Relaxed structures: Pb2SiN2Cl2

Hydrostatic pressure was applied to Pb2SiN2Cl2. The atoms and the lattice relaxed at each pressure.

Pb2SiN2Cl2 (C2/m), unstable to distortion according to a learned potential, relaxed in rVV10:
{"group": "C2/m", "cell": {"a": 11.108, "b": 3.947, "c": 7.358, "beta": 104.52}, "sites": [["Cl", "4i", 0.1016, 0.5, 0.7973], ["N", "4i", 0.1347, 0, 0.4474], ["Pb", "4i", 0.1856, 0.5, 0.2718], ["Si", "2c", 0, 0, 0.5]]}

Pb2SiN2Cl2 (C2/m), at 2 GPa, relaxed in rVV10:
{"group": "C2/m", "cell": {"a": 11.136, "b": 3.829, "c": 7.042, "beta": 101.45}, "sites": [["Cl", "4i", 0.0847, 0.5, 0.7931], ["N", "4i", 0.137, 0, 0.4468], ["Pb", "4i", 0.1945, 0.5, 0.2657], ["Si", "2c", 0, 0, 0.5]]}

Pb2SiN2Cl2 (C2/m), at 4 GPa, relaxed in rVV10:
{"group": "C2/m", "cell": {"a": 11.23, "b": 3.722, "c": 6.573, "beta": 96.14}, "sites": [["Cl", "4i", 0.0606, 0.5, 0.7818], ["N", "4i", 0.1412, 0, 0.4443], ["Pb", "4i", 0.2101, 0.5, 0.2561], ["Si", "2c", 0, 0, 0.5]]}

Pb2SiN2Cl2 (C2/m), at 6 GPa, relaxed in rVV10:
{"group": "C2/m", "cell": {"a": 11.233, "b": 3.663, "c": 6.417, "beta": 95.44}, "sites": [["Cl", "4i", 0.0567, 0.5, 0.7802], ["N", "4i", 0.1418, 0, 0.4432], ["Pb", "4i", 0.2129, 0.5, 0.2514], ["Si", "2c", 0, 0, 0.5]]}
